Relaxed structures: Co2SnGe

Films of Co2SnGe with (001) faces were cut to different thicknesses. Each has the bulk's composition, and bare surfaces. Indices refer to the conventional cell of the ordered crystal (P21/c). The in-plane lattice was held at the bulk's, and all atoms relaxed.

The (001) surface of Co2SnGe (P21/c), 5.4 Å film, spin-polarized, relaxed in PBEsol:
16
Lattice="6.8203 0 0 0 6.2631 0 0 0 18.0538" pbc="T T F"
Ge 5.089 3.745 6.69
Sn 2.217 5.094 6.812
Co 6.767 4.933 7.849
Sn 3.662 1.694 7.995
Co 4.398 5.572 7.983
Co 6.159 0.986 8.05
Ge 0.895 2.703 8.118
Co 1.523 0.326 8.9
Co 5.273 3.457 9.154
Ge 5.9 5.834 9.936
Co 0.636 4.117 10.003
Co 2.397 2.441 10.071
Sn 3.134 4.826 10.059
Co 0.029 1.802 10.205
Sn 4.578 1.963 11.242
Ge 1.706 0.613 11.364

The (001) surface of Co2SnGe (P21/c), 5.4 Å film, spin-polarized, relaxed in r2SCAN (doubtful):
16
Lattice="6.9145 0 0 0 6.2986 0 0 0 18.0538" pbc="T T F"
Ge 5.092 3.78 6.553
Sn 2.353 5.008 6.902
Co 6.864 4.998 7.708
Sn 3.777 1.729 7.901
Co 6.242 0.966 7.986
Ge 0.783 2.759 8.111
Co 4.53 5.571 8.095
Co 1.515 0.384 8.785
Co 5.374 3.534 9.269
Ge 6.106 5.908 9.942
Co 2.359 2.421 9.959
Co 0.647 4.116 10.067
Sn 3.112 4.878 10.153
Co 0.025 1.849 10.346
Sn 4.536 1.859 11.152
Ge 1.797 0.63 11.5

The (001) surface of Co2SnGe (P21/c), 8.1 Å film, relaxed in PBEsol:
24
Lattice="6.8203 0 0 0 6.2631 0 0 0 20.7385" pbc="T T F"
Sn 1.953 5.84 6.452
Ge 5.216 3.415 7.068
Co 4.375 5.5 7.501
Co 0.001 4.994 7.795
Co 5.801 1.202 7.867
Sn 3.438 1.6 8.474
Ge 0.433 2.843 8.634
Co 1.178 0.576 8.876
Sn 2.658 4.67 9.063
Ge 5.538 5.862 9.537
Co 4.695 3.737 10.281
Co 0.497 4.561 10.313
Co 6.294 1.702 10.425
Co 2.095 2.526 10.458
Ge 1.252 0.401 11.201
Sn 4.132 1.593 11.675
Co 5.613 5.687 11.863
Ge 6.358 3.42 12.105
Sn 3.353 4.663 12.265
Co 6.789 1.269 12.944
Co 0.989 5.061 12.871
Co 2.416 0.763 13.237
Ge 1.575 2.848 13.671
Sn 4.837 0.423 14.287

The (001) surface of Co2SnGe (P21/c), 8.1 Å film, relaxed in r2SCAN:
24
Lattice="6.9145 0 0 0 6.2986 0 0 0 20.7385" pbc="T T F"
Sn 1.937 5.537 6.493
Ge 5.181 3.343 7.103
Co 4.364 5.415 7.558
Co 5.792 1.154 7.837
Co 6.783 4.937 7.756
Sn 3.342 1.411 8.26
Ge 0.402 2.786 8.528
Co 1.073 0.442 8.869
Sn 2.717 4.63 9.224
Ge 5.659 5.939 9.546
Co 2.108 2.387 10.226
Co 0.448 4.47 10.269
Co 6.436 1.829 10.469
Co 4.776 3.912 10.513
Ge 1.225 0.36 11.192
Sn 4.167 1.669 11.514
Co 5.811 5.857 11.87
Ge 6.482 3.512 12.211
Sn 3.542 4.887 12.478
Co 1.092 5.144 12.901
Co 0.101 1.362 12.983
Co 2.52 0.884 13.18
Ge 1.704 2.956 13.635
Sn 4.947 0.761 14.246

The (001) surface of Co2SnGe (P21/c), 10.7 Å film, spin-polarized, relaxed in PBEsol:
32
Lattice="6.8203 0 0 0 6.2631 0 0 0 23.4232" pbc="T T F"
Sn 2.692 5.11 6.414
Ge 6.107 3.303 6.699
Co 6.34 1.136 7.647
Co 0.524 5.033 7.748
Co 1.882 0.972 7.761
Co 4.739 4.794 7.813
Sn 4.13 2.356 8.6
Ge 0.863 2.841 8.686
Sn 2.623 5.486 9.327
Ge 5.958 5.958 9.407
Co 2.223 1.73 10.289
Co 6.17 1.871 10.289
Co 4.608 4.3 10.345
Co 0.573 4.355 10.391
Ge 0.778 0.292 11.407
Sn 4.21 0.567 11.536
Sn 2.575 3.699 11.887
Ge 6.007 3.424 12.016
Co 6.213 1.224 13.032
Co 2.177 1.168 13.078
Co 4.563 4.861 13.134
Co 0.615 5.003 13.134
Ge 0.827 2.826 14.016
Sn 4.163 2.355 14.097
Ge 5.923 5.973 14.737
Sn 2.656 5.487 14.823
Co 2.047 1.662 15.61
Co 6.261 1.901 15.675
Co 4.904 4.103 15.662
Co 0.446 4.268 15.776
Ge 0.679 0.171 16.724
Sn 4.094 1.979 17.009

The (001) surface of Co2SnGe (P21/c), 13.4 Å film, relaxed in PBEsol:
40
Lattice="6.8203 0 0 0 6.2631 0 0 0 26.1079" pbc="T T F"
Sn 2.746 5.309 6.428
Ge 6.133 3.369 6.687
Co 6.336 1.229 7.676
Co 1.85 1.023 7.829
Co 4.767 4.844 7.823
Co 0.527 5.113 7.752
Sn 4.119 2.399 8.579
Ge 0.866 2.926 8.681
Sn 2.63 5.524 9.347
Ge 5.963 6.025 9.415
Co 2.206 1.756 10.264
Co 6.175 1.924 10.279
Co 4.624 4.343 10.334
Co 0.56 4.417 10.392
Ge 0.777 0.357 11.438
Sn 4.211 0.663 11.54
Sn 2.583 3.705 11.873
Ge 5.997 3.441 12.02
Co 2.216 1.336 13.029
Co 6.175 1.272 13.042
Co 4.564 4.927 13.079
Co 0.606 4.991 13.066
Ge 0.784 2.822 14.088
Sn 4.197 2.558 14.235
Sn 2.569 5.6 14.568
Ge 6.004 5.906 14.67
Co 6.221 1.846 15.716
Co 2.156 1.92 15.774
Co 0.605 4.339 15.829
Co 4.574 4.507 15.844
Ge 0.818 0.238 16.693
Sn 4.15 0.739 16.761
Ge 5.914 3.337 17.427
Sn 2.661 3.864 17.529
Co 2.013 1.42 18.285
Co 4.93 5.24 18.279
Co 6.254 1.15 18.356
Co 0.444 5.034 18.431
Ge 0.648 2.894 19.421
Sn 4.035 0.954 19.68

The (001) surface of Co2SnGe (P21/c), 13.4 Å film, relaxed in r2SCAN:
40
Lattice="6.9145 0 0 0 6.2986 0 0 0 26.1079" pbc="T T F"
Sn 2.775 5.334 6.441
Ge 6.232 3.395 6.736
Co 6.456 1.25 7.714
Co 1.895 1.044 7.83
Co 4.825 4.871 7.828
Co 0.542 5.134 7.783
Sn 4.199 2.431 8.604
Ge 0.884 2.93 8.719
Sn 2.661 5.566 9.354
Ge 6.048 6.051 9.421
Co 2.251 1.738 10.275
Co 6.258 1.918 10.3
Co 4.677 4.406 10.349
Co 0.576 4.466 10.402
Ge 0.788 0.371 11.459
Sn 4.279 0.655 11.544
Sn 2.613 3.721 11.874
Ge 6.077 3.477 12.016
Co 6.254 1.301 13.042
Co 2.264 1.365 13.027
Co 4.61 4.933 13.08
Co 0.62 4.997 13.066
Ge 0.797 2.821 14.092
Sn 4.261 2.578 14.234
Sn 2.595 5.644 14.564
Ge 6.086 5.927 14.649
Co 6.299 1.833 15.706
Co 2.197 1.893 15.759
Co 0.616 4.381 15.808
Co 4.623 4.561 15.833
Ge 0.826 0.248 16.687
Sn 4.213 0.733 16.753
Ge 5.99 3.369 17.389
Sn 2.675 3.867 17.504
Co 6.332 1.164 18.325
Co 2.049 1.428 18.28
Co 4.979 5.255 18.277
Co 0.418 5.049 18.393
Ge 0.643 2.904 19.372
Sn 4.099 0.964 19.667
